Relaxed structures: BaFe2Si2

Films of BaFe2Si2 with (101) faces were cut to different thicknesses. Each has the bulk's composition, and bare surfaces. Indices refer to the conventional cell of the ordered crystal (I4/mmm). The in-plane lattice was held at the bulk's, and all atoms relaxed.

BaFe2Si2 (I4/mmm), relaxed in PBEsol:
{"group": "I4/mmm", "cell": {"a": 4.047, "c": 11.161}, "sites": [["Ba", "2a", 0, 0, 0], ["Fe", "4d", 0, 0.5, 0.25], ["Si", "4e", 0, 0, 0.334]]}

The (101) surface of BaFe2Si2 (I4/mmm), 3.8 Å film, spin-polarized, relaxed in r2SCAN:
5
Lattice="4.0698 0 0 -2.0349 6.1107 0 0 0 15.5413" pbc="T T F"
Si 2.035 1.094 6.246
Fe 0 1.74 7.019
Ba 2.035 4.69 7.771
Fe 2.035 1.53 8.523
Si 0 2.176 9.295

The (101) surface of BaFe2Si2 (I4/mmm), 3.8 Å film, spin-polarized, relaxed in PBEsol:
5
Lattice="4.047 0 0 -2.0235 5.936 0 0 0 15.5413" pbc="T T F"
Si 2.024 1.285 6.223
Fe 0 1.682 7.063
Ba 2.024 4.556 7.771
Fe 2.023 1.495 8.478
Si 0 1.892 9.318

The (101) surface of BaFe2Si2 (I4/mmm), 7.6 Å film, spin-polarized, relaxed in r2SCAN:
10
Lattice="4.0698 0 0 -2.0349 6.1107 0 0 0 19.3458" pbc="T T F"
Si 2.035 0.872 6.809
Ba 2.035 4.318 7.142
Fe 0 1.428 7.7
Fe 2.035 1.39 9.162
Si 0 2.815 9.522
Si 0 5.146 9.823
Fe 0 0.46 10.183
Fe 2.035 0.422 11.646
Ba 2.035 3.643 12.204
Si 0 0.978 12.536

The (101) surface of BaFe2Si2 (I4/mmm), 7.6 Å film, spin-polarized, relaxed in PBEsol:
10
Lattice="4.047 0 0 -2.0235 5.936 0 0 0 19.3458" pbc="T T F"
Si 2.024 0.917 6.92
Ba 2.024 4.156 7.253
Fe 0 1.281 7.788
Fe 2.024 1.388 9.198
Si 0 2.671 9.543
Si 0 5.062 9.803
Fe 0 0.409 10.147
Fe 2.024 0.516 11.558
Ba 2.023 3.577 12.093
Si 0 0.88 12.426

The (101) surface of BaFe2Si2 (I4/mmm), 11.4 Å film, spin-polarized, relaxed in r2SCAN:
15
Lattice="4.0698 0 0 -2.0349 6.1107 0 0 0 23.1504" pbc="T T F"
Si 2.035 0.978 6.521
Fe 0 1.513 7.3
Ba 2.035 4.476 7.409
Fe 2.035 1.219 8.896
Si 0 2.513 9.278
Si 0 5.446 10.214
Fe 0 0.541 10.575
Ba 2.035 3.27 11.575
Fe 0 5.999 12.575
Si 0 1.094 12.937
Si 0 4.027 13.873
Fe 2.035 5.322 14.255
Ba 2.035 2.065 15.742
Fe 0 5.027 15.85
Si 2.035 5.563 16.63

The (101) surface of BaFe2Si2 (I4/mmm), 11.4 Å film, spin-polarized, relaxed in PBEsol:
15
Lattice="4.047 0 0 -2.0235 5.936 0 0 0 23.1504" pbc="T T F"
Si 2.024 1.118 6.541
Fe 0 1.36 7.393
Ba 2.024 4.35 7.598
Fe 2.024 1.235 8.833
Si 0 2.362 9.337
Si 0 5.461 10.307
Fe 0 0.524 10.598
Ba 2.023 3.177 11.575
Fe 0 5.83 12.553
Si 0 0.893 12.843
Si 0 3.991 13.814
Fe 2.024 5.118 14.317
Ba 2.024 2.003 15.553
Fe 0 4.994 15.757
Si 2.024 5.236 16.609
